Relaxed structures: LaPd4Ag2

In LaPd4Ag2, every Pd atom was replaced by Li, Cu or Zn. Each began in the structure of LaPd4Ag2, and the atoms and the lattice relaxed within its symmetry.

LaPd4Ag2 (I4/mmm), relaxed in vdW-DF-C09 (SIESTA):
{"group": "I4/mmm", "cell": {"a": 6.8, "c": 5.368}, "sites": [["Ag", "4d", 0, 0.5, 0.25], ["La", "2a", 0, 0, 0], ["Pd", "8h", 0.1983, 0.1983, 0.5]]}

LaLi4Ag2 (I4/mmm), unstable to distortion according to a learned potential, relaxed in PBEsol (our DFT code):
{"group": "I4/mmm", "cell": {"a": 6.792, "c": 5.628}, "sites": [["Ag", "4d", 0, 0.5, 0.25], ["La", "2a", 0, 0, 0], ["Li", "8h", 0.19, 0.19, 0.5]]}

LaLi4Ag2 (I4/mmm), unstable to distortion according to a learned potential, relaxed in vdW-DF-C09 (SIESTA):
{"group": "I4/mmm", "cell": {"a": 6.777, "c": 5.641}, "sites": [["Ag", "4d", 0, 0.5, 0.25], ["La", "2a", 0, 0, 0], ["Li", "8h", 0.1905, 0.1905, 0.5]]}

LaCu4Ag2 (I4/mmm), relaxed in PBEsol (our DFT code):
{"group": "I4/mmm", "cell": {"a": 6.532, "c": 5.28}, "sites": [["Ag", "4d", 0, 0.5, 0.25], ["Cu", "8h", 0.1849, 0.1849, 0.5], ["La", "2a", 0, 0, 0]]}

LaCu4Ag2 (I4/mmm), relaxed in vdW-DF-C09 (SIESTA):
{"group": "I4/mmm", "cell": {"a": 6.518, "c": 5.252}, "sites": [["Ag", "4d", 0, 0.5, 0.25], ["Cu", "8h", 0.1853, 0.1853, 0.5], ["La", "2a", 0, 0, 0]]}

LaZn4Ag2 (I4/mmm), relaxed in PBEsol (our DFT code) (doubtful: two programs disagree under PBEsol):
{"group": "I4/mmm", "cell": {"a": 6.759, "c": 5.371}, "sites": [["Ag", "4d", 0, 0.5, 0.25], ["La", "2a", 0, 0, 0], ["Zn", "8h", 0.1877, 0.1877, 0.5]]}

LaZn4Ag2 (I4/mmm), relaxed in vdW-DF-C09 (SIESTA):
{"group": "I4/mmm", "cell": {"a": 6.726, "c": 5.32}, "sites": [["Ag", "4d", 0, 0.5, 0.25], ["La", "2a", 0, 0, 0], ["Zn", "8h", 0.1887, 0.1887, 0.5]]}

LaLi4Ag2 (I4/mmm), held on the lattice of LaPd4Ag2, relaxed in r2SCAN (our DFT code):
{"group": "I4/mmm", "cell": {"a": 6.849, "c": 5.443}, "sites": [["Ag", "4d", 0, 0.5, 0.25], ["La", "2a", 0, 0, 0], ["Li", "8h", 0.19, 0.19, 0.5]]}

LaLi4Ag2 (I4/mmm), held on the lattice of LaPd4Ag2, relaxed in PBEsol (our DFT code):
{"group": "I4/mmm", "cell": {"a": 6.784, "c": 5.375}, "sites": [["Ag", "4d", 0, 0.5, 0.25], ["La", "2a", 0, 0, 0], ["Li", "8h", 0.1902, 0.1902, 0.5]]}

LaLi4Ag2 (I4/mmm), held on the lattice of LaPd4Ag2, relaxed in vdW-DF-C09 (SIESTA):
{"group": "I4/mmm", "cell": {"a": 6.799, "c": 5.369}, "sites": [["Ag", "4d", 0, 0.5, 0.25], ["La", "2a", 0, 0, 0], ["Li", "8h", 0.1908, 0.1908, 0.5]]}
